Relaxed structures: Au3Cu

The amount of Hg in Au3Cu was varied, by putting it in place of one Au atom in cells of 32, 16 and 8 atoms. In each cell the atoms and the lattice relaxed.

Au3Cu (Pm-3m), relaxed in MS1 (VASP):
{"group": "Pm-3m", "cell": {"a": 3.963}, "sites": [["Au", "3c", 0, 0.5, 0.5], ["Cu", "1a", 0, 0, 0]]}

Hg substituting for Au in Au3Cu (Pm-3m), 4.17% Hg, relaxed in r2SCAN (our DFT code):
{"group": "P4/mmm", "cell": {"a": 8.025, "c": 8.078}, "sites": [["Au", "1b", 0, 0, 0.5], ["Au", "1c", 0.5, 0.5, 0], ["Au", "1d", 0.5, 0.5, 0.5], ["Au", "2e", 0, 0.5, 0.5], ["Au", "2f", 0, 0.5, 0], ["Au", "8s", 0, 0.2511, 0.2515], ["Au", "8t", 0.2501, 0.5, 0.2506], ["Cu", "4j", 0.2545, 0.2545, 0], ["Cu", "4k", 0.2504, 0.2504, 0.5], ["Hg", "1a", 0, 0, 0]]}

Hg substituting for Au in Au3Cu (Pm-3m), 4.17% Hg, relaxed in PBEsol (our DFT code):
{"group": "P4/mmm", "cell": {"a": 7.945, "c": 8.019}, "sites": [["Au", "1b", 0, 0, 0.5], ["Au", "1c", 0.5, 0.5, 0], ["Au", "1d", 0.5, 0.5, 0.5], ["Au", "2e", 0, 0.5, 0.5], ["Au", "2f", 0, 0.5, 0], ["Au", "8s", 0, 0.251, 0.2514], ["Au", "8t", 0.2501, 0.5, 0.2506], ["Cu", "4j", 0.2538, 0.2538, 0], ["Cu", "4k", 0.2503, 0.2503, 0.5], ["Hg", "1a", 0, 0, 0]]}

Hg substituting for Au in Au3Cu (Pm-3m), 4.17% Hg, relaxed in r2SCAN+SOC (our DFT code):
{"group": "P4/mmm", "cell": {"a": 7.975, "c": 8.102}, "sites": [["Au", "1b", 0, 0, 0.5], ["Au", "1c", 0.5, 0.5, 0], ["Au", "1d", 0.5, 0.5, 0.5], ["Au", "2e", 0, 0.5, 0.5], ["Au", "2f", 0, 0.5, 0], ["Au", "8s", 0, 0.2511, 0.2515], ["Au", "8t", 0.2501, 0.5, 0.2506], ["Cu", "4j", 0.2542, 0.2542, 0], ["Cu", "4k", 0.2504, 0.2504, 0.5], ["Hg", "1a", 0, 0, 0]]}

Hg substituting for Au in Au3Cu (Pm-3m), 4.17% Hg, relaxed in HSE06 (our DFT code):
{"group": "P4/mmm", "cell": {"a": 8.062, "c": 8.082}, "sites": [["Au", "1b", 0, 0, 0.5], ["Au", "1c", 0.5, 0.5, 0], ["Au", "1d", 0.5, 0.5, 0.5], ["Au", "2e", 0, 0.5, 0.5], ["Au", "2f", 0, 0.5, 0], ["Au", "8s", 0, 0.2511, 0.2514], ["Au", "8t", 0.2501, 0.5, 0.2506], ["Cu", "4j", 0.2541, 0.2541, 0], ["Cu", "4k", 0.2504, 0.2504, 0.5], ["Hg", "1a", 0, 0, 0]]}

Hg substituting for Au in Au3Cu (Pm-3m), 8.33% Hg, relaxed in r2SCAN (our DFT code):
{"group": "I4/mmm", "cell": {"a": 8.033, "c": 8.095}, "sites": [["Au", "2b", 0, 0, 0.5], ["Au", "4c", 0, 0.5, 0], ["Au", "16n", 0, 0.251, 0.2509], ["Cu", "8h", 0.246, 0.246, 0.5], ["Hg", "2a", 0, 0, 0]]}

Hg substituting for Au in Au3Cu (Pm-3m), 8.33% Hg, relaxed in PBEsol (our DFT code):
{"group": "I4/mmm", "cell": {"a": 7.957, "c": 8.032}, "sites": [["Au", "2b", 0, 0, 0.5], ["Au", "4c", 0, 0.5, 0], ["Au", "16n", 0, 0.2509, 0.2509], ["Cu", "8h", 0.2466, 0.2466, 0.5], ["Hg", "2a", 0, 0, 0]]}

Hg substituting for Au in Au3Cu (Pm-3m), 8.33% Hg, relaxed in r2SCAN+SOC (our DFT code):
{"group": "I4/mmm", "cell": {"a": 7.999, "c": 8.09}, "sites": [["Au", "2b", 0, 0, 0.5], ["Au", "4c", 0, 0.5, 0], ["Au", "16n", 0, 0.251, 0.2509], ["Cu", "8h", 0.2463, 0.2463, 0.5], ["Hg", "2a", 0, 0, 0]]}

Hg substituting for Au in Au3Cu (Pm-3m), 8.33% Hg, relaxed in HSE06 (our DFT code):
{"group": "I4/mmm", "cell": {"a": 8.05, "c": 8.134}, "sites": [["Au", "2b", 0, 0, 0.5], ["Au", "4c", 0, 0.5, 0], ["Au", "16n", 0, 0.251, 0.2508], ["Cu", "8h", 0.2464, 0.2464, 0.5], ["Hg", "2a", 0, 0, 0]]}

Hg substituting for Au in Au3Cu (Pm-3m), 16.7% Hg, relaxed in r2SCAN (our DFT code):
{"group": "I4/mmm", "cell": {"a": 5.668, "c": 8.241}, "sites": [["Au", "2a", 0, 0, 0], ["Au", "8f", 0.25, 0.25, 0.25], ["Cu", "4c", 0, 0.5, 0], ["Hg", "2b", 0, 0, 0.5]]}

Hg substituting for Au in Au3Cu (Pm-3m), 16.7% Hg, relaxed in PBEsol (our DFT code):
{"group": "I4/mmm", "cell": {"a": 5.615, "c": 8.166}, "sites": [["Au", "2a", 0, 0, 0], ["Au", "8f", 0.25, 0.25, 0.25], ["Cu", "4c", 0, 0.5, 0], ["Hg", "2b", 0, 0, 0.5]]}

Hg substituting for Au in Au3Cu (Pm-3m), 16.7% Hg, relaxed in LDA (VASP):
{"group": "I4/mmm", "cell": {"a": 5.568, "c": 8.127}, "sites": [["Au", "2a", 0, 0, 0], ["Au", "8f", 0.25, 0.25, 0.25], ["Cu", "4c", 0, 0.5, 0], ["Hg", "2b", 0, 0, 0.5]]}

Hg substituting for Au in Au3Cu (Pm-3m), 16.7% Hg, relaxed in MS1 (VASP):
{"group": "I4/mmm", "cell": {"a": 5.593, "c": 8.192}, "sites": [["Au", "2a", 0, 0, 0], ["Au", "8f", 0.25, 0.25, 0.25], ["Cu", "4c", 0, 0.5, 0], ["Hg", "2b", 0, 0, 0.5]]}

Hg substituting for Au in Au3Cu (Pm-3m), 16.7% Hg, relaxed in r2SCAN+SOC (our DFT code):
{"group": "I4/mmm", "cell": {"a": 5.65, "c": 8.215}, "sites": [["Au", "2a", 0, 0, 0], ["Au", "8f", 0.25, 0.25, 0.25], ["Cu", "4c", 0, 0.5, 0], ["Hg", "2b", 0, 0, 0.5]]}

Hg substituting for Au in Au3Cu (Pm-3m), 16.7% Hg, relaxed in HSE06 (our DFT code):
{"group": "I4/mmm", "cell": {"a": 5.683, "c": 8.272}, "sites": [["Au", "2a", 0, 0, 0], ["Au", "8f", 0.25, 0.25, 0.25], ["Cu", "4c", 0, 0.5, 0], ["Hg", "2b", 0, 0, 0.5]]}
